Relaxed structures: PbBiSbTe4

In PbBiSbTe4, every Sb atom was replaced by Ga or In. Each began in the structure of PbBiSbTe4, and the atoms and the lattice relaxed within its symmetry.

PbBiGaTe4 (I-4m2), unstable to distortion according to a learned potential, relaxed in PBEsol (VASP):
{"group": "I-4m2", "cell": {"a": 6.175, "c": 12.242}, "sites": [["Bi", "2b", 0, 0, 0.5], ["Ga", "2d", 0, 0.5, 0.75], ["Pb", "2a", 0, 0, 0], ["Te", "4e", 0, 0, 0.2518], ["Te", "4f", 0, 0.5, 0.5272]]}

PbBiInTe4 (I-4m2), unstable to distortion according to a learned potential, relaxed in PBEsol (VASP):
{"group": "I-4m2", "cell": {"a": 6.237, "c": 12.324}, "sites": [["Bi", "2b", 0, 0, 0.5], ["In", "2d", 0, 0.5, 0.75], ["Pb", "2a", 0, 0, 0], ["Te", "4e", 0, 0, 0.2522], ["Te", "4f", 0, 0.5, 0.513]]}

PbBiGaTe4 (I-4m2), held on the lattice of PbBiSbTe4, relaxed in r2SCAN (VASP):
{"group": "I-4m2", "cell": {"a": 6.294, "c": 12.694}, "sites": [["Bi", "2b", 0, 0, 0.5], ["Ga", "2d", 0, 0.5, 0.75], ["Pb", "2a", 0, 0, 0], ["Te", "4e", 0, 0, 0.254], ["Te", "4f", 0, 0.5, 0.534]]}

PbBiGaTe4 (I-4m2), held on the lattice of PbBiSbTe4, relaxed in PBEsol (VASP):
{"group": "I-4m2", "cell": {"a": 6.225, "c": 12.515}, "sites": [["Bi", "2b", 0, 0, 0.5], ["Ga", "2d", 0, 0.5, 0.75], ["Pb", "2a", 0, 0, 0], ["Te", "4e", 0, 0, 0.253], ["Te", "4f", 0, 0.5, 0.5314]]}
